Relaxed structures: HfTiSe4

In HfTiSe4, one Ti atom in 4 was replaced by V, Zr or Sb. All runs used one cell of 24 atoms, in which the atoms and the lattice relaxed.

V substituting for Ti in HfTiSe4 (P-3m1), 1 in 4, spin-polarized, relaxed in PBE+D3(BJ) (VASP):
{"group": "P-3m1", "cell": {"a": 7.187, "c": 11.878}, "sites": [["Hf", "1b", 0, 0, 0.5], ["Hf", "3f", 0, 0.5, 0.5], ["Se", "2d", "1/3", "2/3", 0.1272], ["Se", "2d", "1/3", "2/3", 0.6381], ["Se", "6i", 0.1649, 0.3297, 0.8743], ["Se", "6i", 0.1666, 0.3333, 0.3621], ["Ti", "3e", 0, 0.5, 0], ["V", "1a", 0, 0, 0]]}

Zr substituting for Ti in HfTiSe4 (P-3m1), 1 in 4, relaxed in PBE+D3(BJ) (VASP):
{"group": "P-3m1", "cell": {"a": 7.274, "c": 11.957}, "sites": [["Hf", "1b", 0, 0, 0.5], ["Hf", "3f", 0, 0.5, 0.5], ["Se", "2d", "1/3", "2/3", 0.125], ["Se", "2d", "1/3", "2/3", 0.635], ["Se", "6i", 0.1667, 0.3334, 0.3645], ["Se", "6i", 0.1727, 0.3455, 0.8711], ["Ti", "3e", 0, 0.5, 0], ["Zr", "1a", 0, 0, 0]]}

Sb substituting for Ti in HfTiSe4 (P-3m1), 1 in 4, relaxed in PBE+D3(BJ) (VASP):
{"group": "P-3m1", "cell": {"a": 7.364, "c": 11.873}, "sites": [["Hf", "1b", 0, 0, 0.5], ["Hf", "3f", 0, 0.5, 0.5], ["Sb", "1a", 0, 0, 0], ["Se", "2d", "1/3", "2/3", 0.1254], ["Se", "2d", "1/3", "2/3", 0.6346], ["Se", "6i", 0.1668, 0.3336, 0.3653], ["Se", "6i", 0.1765, 0.353, 0.8722], ["Ti", "3e", 0, 0.5, 0]]}
